Monoclinic Li3WCo4O8 from first principles

The starting structure is Materials Project mp-754704.

Method
VASP relaxed the atoms and the lattice in PBE+U, with PBE PAW potentials (Li_sv, O, Co, W_sv), a 520 eV cutoff, Gaussian smearing of 0.05 eV, U = 3.32 eV on Co d, U = 6.2 eV on W d and 5×5×5 k-points along the computed cell's own vectors. r2SCAN was run once at that geometry, with no U, from the same starting spins. The spins are collinear and spin–orbit coupling is left out, so no moment has an orbital part. An atom's moment is the part within a sphere round it, so the atoms' moments needn't add up to the cell's. In a test, such moments on V to Ni lay typically 0.2 to 0.4 μB from measured ordered moments. In a test, a search of spin orders like the one below ended with antiparallel spins for three in four known antiferromagnets, and with parallel ones for seven in eight ferromagnets.

Computing times, on virtual CPUs of a shared server
Method | k-points | Work | Runs | Total CPU time
PBE+U (VASP) | 5×5×5 | 1 cell of 16 atoms, relaxed | 6 | 7.8 h
r2SCAN (VASP) | 5×5×5 | 1 cell of 16 atoms, fixed geometry | 1 | 97 min
A total includes any relaxation, mostly from another method's geometry, and further runs for band edges, spin states, other properties or references, whose cells and meshes can differ.

The PBE+U formation energy is against the pure elements, each relaxed by the same method but with no U on Co or W. It includes the fitted corrections of Wang et al. (2021) that the Materials Project uses: −0.687 eV for each O, −1.638 eV for each Co and −4.438 eV for each W. In a test on known compounds, such values lay typically 0.05 eV per atom from measured enthalpies, and over 0.18 in one case of ten. It doesn't show whether the crystal is stable against other compounds.

Results
Property | Method and value
Net spin moment of the 16-atom cell | PBE+U gives 1.00 μB, r2SCAN gives 1.00 μB
Formation energy | PBE+U gives −1.769 eV/atom
Volume | PBE+U gives 9.79 Å³ per atom

In PBE+U the state given has antiparallel spins that don't cancel, and a gap at the computed k-points. Its spins started with sizes of 4 μB on Co and 0.6 μB on W. The crystal was first relaxed from a start with parallel spins, and two other patterns of signs were then tried at that geometry. The lower lay 24 meV per atom of Co or W below the first state, so it was relaxed in its turn and is the one given. The first had parallel spins, with a net moment of 13.00 μB for this cell. An order that wasn't tried may lie lower. The relaxation kept the symmetry of the atoms and their starting spins. Any distortions of under 0.02 Å were then averaged out.

Structure
The crystal is monoclinic (C2/m). Its 16-atom cell in JSON:
{"lattice_angstrom": [[5.1512, -3.0586, 0.0137], [5.1512, 3.0586, 0.0137], [-3.6469, 0.0, 4.9634]], "species": ["Li", "Li", "Li", "O", "O", "O", "O", "O", "O", "O", "O", "Co", "Co", "Co", "Co", "W"], "fractional": [[0.0, 0.5, 0.0], [0.5, 0.0, 0.0], [0.0, 0.0, 0.5], [0.2645, 0.2645, 0.7687], [0.7328, 0.2583, 0.2335], [0.2583, 0.7328, 0.2335], [0.7355, 0.7355, 0.2313], [0.7503, 0.7503, 0.7257], [0.2672, 0.7417, 0.7665], [0.7417, 0.2672, 0.7665], [0.2497, 0.2497, 0.2743], [0.0, 0.0, 0.0], [0.5, 0.0, 0.5], [0.0, 0.5, 0.5], [0.5, 0.5, 0.5], [0.5, 0.5, 0.0]]}

Spin moments in μB, in the same order of atoms:
PBE+U: 0.00 0.00 0.00 −0.02 −0.02 0.06 −0.02 0.00 −0.02 0.06 0.00 2.67 2.69 −2.70 −2.64 0.87
r2SCAN: 0.00 0.00 0.00 −0.01 −0.02 0.08 −0.01 0.01 −0.02 0.08 0.01 2.62 2.64 −2.64 −2.56 0.73